Relaxed structures: Li3PrBi2

In Li3PrBi2, every Li atom was replaced by Zn, Ag or Cd. Each began in the structure of Li3PrBi2, and the atoms and the lattice relaxed within its symmetry.

Li3PrBi2 (P-3m1), spin-polarized, relaxed in PBEsol (VASP):
{"group": "P-3m1", "cell": {"a": 4.641, "c": 7.388}, "sites": [["Bi", "2d", "1/3", "2/3", 0.7511], ["Li", "1a", 0, 0, 0], ["Li", "2d", "1/3", "2/3", 0.1451], ["Pr", "1b", 0, 0, 0.5]]}

Zn3PrBi2 (P-3m1), held on the lattice of Li3PrBi2, spin-polarized, relaxed in PBEsol (VASP):
{"group": "P-3m1", "cell": {"a": 4.641, "c": 7.388}, "sites": [["Bi", "2d", "1/3", "2/3", 0.8064], ["Pr", "1b", 0, 0, 0.5], ["Zn", "1a", 0, 0, 0], ["Zn", "2d", "1/3", "2/3", 0.318]]}
